Relaxed structures: In2O3

A uniaxial stress strained In2O3 along [100]. Positive strain is tensile. The atoms and the rest of the lattice relaxed, so that the only stress is the imposed one.

In2O3 (C2/m), relaxed in HSE06:
{"group": "C2/m", "cell": {"a": 13.685, "b": 3.292, "c": 8.283, "beta": 101.82}, "sites": [["In", "4i", 0.0294, 0.5, 0.8207], ["In", "4i", 0.1337, 0, 0.4892], ["In", "4i", 0.1928, 0, 0.1405], ["O", "2a", 0, 0, 0], ["O", "4i", 0.029, 0, 0.6584], ["O", "4i", 0.1271, 0.5, 0.2782], ["O", "4i", 0.1724, 0.5, 0.9673], ["O", "4i", 0.2086, 0.5, 0.6199]]}

In2O3 (C2/m), relaxed in PBE0:
{"group": "C2/m", "cell": {"a": 13.681, "b": 3.291, "c": 8.282, "beta": 101.84}, "sites": [["In", "4i", 0.0293, 0.5, 0.8207], ["In", "4i", 0.1336, 0, 0.4892], ["In", "4i", 0.1929, 0, 0.1405], ["O", "2a", 0, 0, 0], ["O", "4i", 0.0288, 0, 0.6584], ["O", "4i", 0.1272, 0.5, 0.2781], ["O", "4i", 0.1724, 0.5, 0.9672], ["O", "4i", 0.2085, 0.5, 0.6199]]}

In2O3 (C2/m), -3% uniaxial strain along [100], relaxed in HSE06:
{"group": "C2/m", "cell": {"a": 13.273, "b": 3.336, "c": 8.38, "beta": 101.29}, "sites": [["In", "4i", 0.0287, 0.5, 0.8179], ["In", "4i", 0.1355, 0, 0.489], ["In", "4i", 0.1898, 0, 0.1364], ["O", "2a", 0, 0, 0], ["O", "4i", 0.0251, 0, 0.6574], ["O", "4i", 0.1308, 0.5, 0.2696], ["O", "4i", 0.1725, 0.5, 0.9615], ["O", "4i", 0.2081, 0.5, 0.6157]]}

In2O3 (C2/m), -3% uniaxial strain along [100], relaxed in PBEsol:
{"group": "C2/m", "cell": {"a": 13.21, "b": 3.358, "c": 8.401, "beta": 101.05}, "sites": [["In", "4i", 0.0294, 0.5, 0.817], ["In", "4i", 0.1363, 0, 0.4886], ["In", "4i", 0.1883, 0, 0.1357], ["O", "2a", 0, 0, 0], ["O", "4i", 0.0258, 0, 0.657], ["O", "4i", 0.1309, 0.5, 0.2709], ["O", "4i", 0.1729, 0.5, 0.9622], ["O", "4i", 0.2093, 0.5, 0.6167]]}

In2O3 (C2/m), -3% uniaxial strain along [100], relaxed in r2SCAN:
{"group": "C2/m", "cell": {"a": 13.274, "b": 3.344, "c": 8.378, "beta": 101.0}, "sites": [["In", "4i", 0.0298, 0.5, 0.8175], ["In", "4i", 0.1358, 0, 0.4882], ["In", "4i", 0.1894, 0, 0.1368], ["O", "2a", 0, 0, 0], ["O", "4i", 0.0269, 0, 0.6573], ["O", "4i", 0.1298, 0.5, 0.2724], ["O", "4i", 0.1728, 0.5, 0.9631], ["O", "4i", 0.2092, 0.5, 0.6174]]}

In2O3 (C2/m), -3% uniaxial strain along [100], relaxed in r2SCAN+D4:
{"group": "C2/m", "cell": {"a": 13.235, "b": 3.338, "c": 8.355, "beta": 100.93}, "sites": [["In", "4i", 0.03, 0.5, 0.8174], ["In", "4i", 0.1359, 0, 0.4882], ["In", "4i", 0.1893, 0, 0.1369], ["O", "2a", 0, 0, 0], ["O", "4i", 0.0272, 0, 0.6572], ["O", "4i", 0.1297, 0.5, 0.2731], ["O", "4i", 0.1728, 0.5, 0.9635], ["O", "4i", 0.2093, 0.5, 0.6179]]}

In2O3 (C2/m), -3% uniaxial strain along [100], relaxed in PBE0:
{"group": "C2/m", "cell": {"a": 13.269, "b": 3.336, "c": 8.378, "beta": 101.31}, "sites": [["In", "4i", 0.0288, 0.5, 0.818], ["In", "4i", 0.1355, 0, 0.4891], ["In", "4i", 0.1899, 0, 0.1365], ["O", "2a", 0, 0, 0], ["O", "4i", 0.0251, 0, 0.6574], ["O", "4i", 0.1309, 0.5, 0.2697], ["O", "4i", 0.1726, 0.5, 0.9616], ["O", "4i", 0.2082, 0.5, 0.6158]]}

In2O3 (C2/m), -1.5% uniaxial strain along [100], relaxed in HSE06:
{"group": "C2/m", "cell": {"a": 13.478, "b": 3.312, "c": 8.326, "beta": 101.56}, "sites": [["In", "4i", 0.029, 0.5, 0.8195], ["In", "4i", 0.1345, 0, 0.4889], ["In", "4i", 0.1916, 0, 0.1387], ["O", "2a", 0, 0, 0], ["O", "4i", 0.0271, 0, 0.6579], ["O", "4i", 0.1289, 0.5, 0.2742], ["O", "4i", 0.1725, 0.5, 0.9647], ["O", "4i", 0.2084, 0.5, 0.6179]]}

In2O3 (C2/m), -1.5% uniaxial strain along [100], relaxed in PBEsol:
{"group": "C2/m", "cell": {"a": 13.414, "b": 3.333, "c": 8.355, "beta": 101.32}, "sites": [["In", "4i", 0.0294, 0.5, 0.8185], ["In", "4i", 0.1354, 0, 0.4885], ["In", "4i", 0.19, 0, 0.1376], ["O", "2a", 0, 0, 0], ["O", "4i", 0.0272, 0, 0.6573], ["O", "4i", 0.1292, 0.5, 0.2741], ["O", "4i", 0.1728, 0.5, 0.9641], ["O", "4i", 0.2097, 0.5, 0.6181]]}

In2O3 (C2/m), -1.5% uniaxial strain along [100], relaxed in r2SCAN:
{"group": "C2/m", "cell": {"a": 13.479, "b": 3.321, "c": 8.337, "beta": 101.26}, "sites": [["In", "4i", 0.0298, 0.5, 0.819], ["In", "4i", 0.135, 0, 0.4883], ["In", "4i", 0.191, 0, 0.1385], ["O", "2a", 0, 0, 0], ["O", "4i", 0.0284, 0, 0.6576], ["O", "4i", 0.1282, 0.5, 0.2754], ["O", "4i", 0.1727, 0.5, 0.9649], ["O", "4i", 0.2096, 0.5, 0.6188]]}

In2O3 (C2/m), -1.5% uniaxial strain along [100], relaxed in r2SCAN+D4:
{"group": "C2/m", "cell": {"a": 13.44, "b": 3.314, "c": 8.316, "beta": 101.18}, "sites": [["In", "4i", 0.03, 0.5, 0.8188], ["In", "4i", 0.1351, 0, 0.4882], ["In", "4i", 0.1909, 0, 0.1386], ["O", "2a", 0, 0, 0], ["O", "4i", 0.0285, 0, 0.6575], ["O", "4i", 0.1282, 0.5, 0.2758], ["O", "4i", 0.1727, 0.5, 0.9651], ["O", "4i", 0.2097, 0.5, 0.6192]]}

In2O3 (C2/m), -1.5% uniaxial strain along [100], relaxed in PBE0:
{"group": "C2/m", "cell": {"a": 13.474, "b": 3.312, "c": 8.325, "beta": 101.58}, "sites": [["In", "4i", 0.029, 0.5, 0.8195], ["In", "4i", 0.1345, 0, 0.4889], ["In", "4i", 0.1916, 0, 0.1388], ["O", "2a", 0, 0, 0], ["O", "4i", 0.027, 0, 0.6578], ["O", "4i", 0.129, 0.5, 0.2742], ["O", "4i", 0.1725, 0.5, 0.9646], ["O", "4i", 0.2084, 0.5, 0.618]]}

In2O3 (C2/m), +1.5% uniaxial strain along [100], relaxed in HSE06:
{"group": "C2/m", "cell": {"a": 13.889, "b": 3.276, "c": 8.24, "beta": 101.94}, "sites": [["In", "4i", 0.0299, 0.5, 0.8213], ["In", "4i", 0.1335, 0, 0.4901], ["In", "4i", 0.1934, 0, 0.1415], ["O", "2a", 0, 0, 0], ["O", "4i", 0.0316, 0, 0.659], ["O", "4i", 0.1249, 0.5, 0.2821], ["O", "4i", 0.1723, 0.5, 0.9696], ["O", "4i", 0.2097, 0.5, 0.6217]]}

In2O3 (C2/m), +1.5% uniaxial strain along [100], relaxed in PBEsol:
{"group": "C2/m", "cell": {"a": 13.823, "b": 3.293, "c": 8.281, "beta": 101.82}, "sites": [["In", "4i", 0.0296, 0.5, 0.8208], ["In", "4i", 0.1339, 0, 0.4892], ["In", "4i", 0.1925, 0, 0.1404], ["O", "2a", 0, 0, 0], ["O", "4i", 0.0298, 0, 0.6579], ["O", "4i", 0.1262, 0.5, 0.2794], ["O", "4i", 0.1725, 0.5, 0.967], ["O", "4i", 0.2102, 0.5, 0.6204]]}

In2O3 (C2/m), +1.5% uniaxial strain along [100], relaxed in r2SCAN:
{"group": "C2/m", "cell": {"a": 13.89, "b": 3.283, "c": 8.263, "beta": 101.7}, "sites": [["In", "4i", 0.0301, 0.5, 0.821], ["In", "4i", 0.1339, 0, 0.4893], ["In", "4i", 0.1931, 0, 0.1411], ["O", "2a", 0, 0, 0], ["O", "4i", 0.0315, 0, 0.6584], ["O", "4i", 0.125, 0.5, 0.281], ["O", "4i", 0.1724, 0.5, 0.9679], ["O", "4i", 0.2104, 0.5, 0.6213]]}

In2O3 (C2/m), +1.5% uniaxial strain along [100], relaxed in r2SCAN+D4:
{"group": "C2/m", "cell": {"a": 13.849, "b": 3.276, "c": 8.246, "beta": 101.62}, "sites": [["In", "4i", 0.0302, 0.5, 0.8209], ["In", "4i", 0.134, 0, 0.4892], ["In", "4i", 0.193, 0, 0.141], ["O", "2a", 0, 0, 0], ["O", "4i", 0.0314, 0, 0.6582], ["O", "4i", 0.1251, 0.5, 0.2809], ["O", "4i", 0.1724, 0.5, 0.9676], ["O", "4i", 0.2104, 0.5, 0.6215]]}

In2O3 (C2/m), +1.5% uniaxial strain along [100], relaxed in PBE0:
{"group": "C2/m", "cell": {"a": 13.885, "b": 3.276, "c": 8.238, "beta": 101.95}, "sites": [["In", "4i", 0.0299, 0.5, 0.8213], ["In", "4i", 0.1334, 0, 0.49], ["In", "4i", 0.1934, 0, 0.1416], ["O", "2a", 0, 0, 0], ["O", "4i", 0.0315, 0, 0.659], ["O", "4i", 0.125, 0.5, 0.2821], ["O", "4i", 0.1723, 0.5, 0.9696], ["O", "4i", 0.2096, 0.5, 0.6217]]}

In2O3 (C2/m), +3% uniaxial strain along [100], relaxed in HSE06:
{"group": "C2/m", "cell": {"a": 14.097, "b": 3.302, "c": 8.103, "beta": 100.28}, "sites": [["In", "4i", 0.0336, 0.5, 0.8156], ["In", "4i", 0.1447, 0, 0.4961], ["In", "4i", 0.1868, 0, 0.1357], ["O", "2a", 0, 0, 0], ["O", "4i", 0.0497, 0, 0.6637], ["O", "4i", 0.116, 0.5, 0.2939], ["O", "4i", 0.1723, 0.5, 0.9719], ["O", "4i", 0.2239, 0.5, 0.628]]}

In2O3 (C2/m), +3% uniaxial strain along [100], relaxed in PBEsol:
{"group": "C2/m", "cell": {"a": 14.027, "b": 3.278, "c": 8.243, "beta": 101.96}, "sites": [["In", "4i", 0.0299, 0.5, 0.8214], ["In", "4i", 0.1338, 0, 0.49], ["In", "4i", 0.193, 0, 0.1413], ["O", "2a", 0, 0, 0], ["O", "4i", 0.0318, 0, 0.6583], ["O", "4i", 0.1243, 0.5, 0.2823], ["O", "4i", 0.1724, 0.5, 0.9684], ["O", "4i", 0.211, 0.5, 0.6216]]}

In2O3 (C2/m), +3% uniaxial strain along [100], relaxed in r2SCAN:
{"group": "C2/m", "cell": {"a": 14.097, "b": 3.295, "c": 8.147, "beta": 100.45}, "sites": [["In", "4i", 0.0329, 0.5, 0.817], ["In", "4i", 0.1422, 0, 0.4938], ["In", "4i", 0.1886, 0, 0.1371], ["O", "2a", 0, 0, 0], ["O", "4i", 0.0449, 0, 0.6611], ["O", "4i", 0.1181, 0.5, 0.2898], ["O", "4i", 0.1725, 0.5, 0.9696], ["O", "4i", 0.2211, 0.5, 0.6262]]}

In2O3 (C2/m), +3% uniaxial strain along [100], relaxed in r2SCAN+D4:
{"group": "C2/m", "cell": {"a": 14.055, "b": 3.285, "c": 8.136, "beta": 100.49}, "sites": [["In", "4i", 0.0328, 0.5, 0.8173], ["In", "4i", 0.1414, 0, 0.4934], ["In", "4i", 0.189, 0, 0.1374], ["O", "2a", 0, 0, 0], ["O", "4i", 0.0437, 0, 0.6604], ["O", "4i", 0.1187, 0.5, 0.2889], ["O", "4i", 0.1725, 0.5, 0.9691], ["O", "4i", 0.2202, 0.5, 0.6258]]}

In2O3 (C2/m), +3% uniaxial strain along [100], relaxed in PBE0:
{"group": "C2/m", "cell": {"a": 14.093, "b": 3.301, "c": 8.101, "beta": 100.3}, "sites": [["In", "4i", 0.0336, 0.5, 0.8156], ["In", "4i", 0.1445, 0, 0.4959], ["In", "4i", 0.1869, 0, 0.1358], ["O", "2a", 0, 0, 0], ["O", "4i", 0.0495, 0, 0.6635], ["O", "4i", 0.1161, 0.5, 0.2938], ["O", "4i", 0.1723, 0.5, 0.972], ["O", "4i", 0.2237, 0.5, 0.6281]]}

In2O3 (C2/m), +3% uniaxial strain along [100], other dimensions held, relaxed in HSE06:
{"group": "C2/m", "cell": {"a": 14.094, "b": 3.292, "c": 8.295, "beta": 102.19}, "sites": [["In", "4i", 0.0307, 0.5, 0.8209], ["In", "4i", 0.1349, 0, 0.492], ["In", "4i", 0.1927, 0, 0.1417], ["O", "2a", 0, 0, 0], ["O", "4i", 0.0363, 0, 0.6608], ["O", "4i", 0.1219, 0.5, 0.2872], ["O", "4i", 0.1722, 0.5, 0.9737], ["O", "4i", 0.2127, 0.5, 0.6233]]}

In2O3 (C2/m), +3% uniaxial strain along [100], other dimensions held, relaxed in PBEsol:
{"group": "C2/m", "cell": {"a": 14.027, "b": 3.312, "c": 8.327, "beta": 101.91}, "sites": [["In", "4i", 0.0296, 0.5, 0.8213], ["In", "4i", 0.134, 0, 0.4903], ["In", "4i", 0.193, 0, 0.141], ["O", "2a", 0, 0, 0], ["O", "4i", 0.0313, 0, 0.6589], ["O", "4i", 0.1248, 0.5, 0.2813], ["O", "4i", 0.1724, 0.5, 0.969], ["O", "4i", 0.2109, 0.5, 0.6207]]}

In2O3 (C2/m), +3% uniaxial strain along [100], other dimensions held, relaxed in r2SCAN:
{"group": "C2/m", "cell": {"a": 14.095, "b": 3.3, "c": 8.309, "beta": 101.83}, "sites": [["In", "4i", 0.0304, 0.5, 0.8211], ["In", "4i", 0.1347, 0, 0.4908], ["In", "4i", 0.1931, 0, 0.1413], ["O", "2a", 0, 0, 0], ["O", "4i", 0.0345, 0, 0.6597], ["O", "4i", 0.123, 0.5, 0.2842], ["O", "4i", 0.1723, 0.5, 0.9706], ["O", "4i", 0.2123, 0.5, 0.6222]]}

In2O3 (C2/m), +3% uniaxial strain along [100], other dimensions held, relaxed in r2SCAN+D4:
{"group": "C2/m", "cell": {"a": 14.054, "b": 3.293, "c": 8.291, "beta": 101.77}, "sites": [["In", "4i", 0.0305, 0.5, 0.8209], ["In", "4i", 0.1348, 0, 0.4907], ["In", "4i", 0.1929, 0, 0.1412], ["O", "2a", 0, 0, 0], ["O", "4i", 0.0345, 0, 0.6595], ["O", "4i", 0.1231, 0.5, 0.2839], ["O", "4i", 0.1724, 0.5, 0.9701], ["O", "4i", 0.2124, 0.5, 0.6222]]}

In2O3 (C2/m), +3% uniaxial strain along [100], other dimensions held, relaxed in PBE0:
{"group": "C2/m", "cell": {"a": 14.09, "b": 3.291, "c": 8.295, "beta": 102.2}, "sites": [["In", "4i", 0.0328, 0.5, 0.8182], ["In", "4i", 0.1395, 0, 0.4938], ["In", "4i", 0.1891, 0, 0.1395], ["O", "2a", 0, 0, 0], ["O", "4i", 0.0445, 0, 0.6626], ["O", "4i", 0.1182, 0.5, 0.2922], ["O", "4i", 0.1725, 0.5, 0.9758], ["O", "4i", 0.2196, 0.5, 0.6251]]}
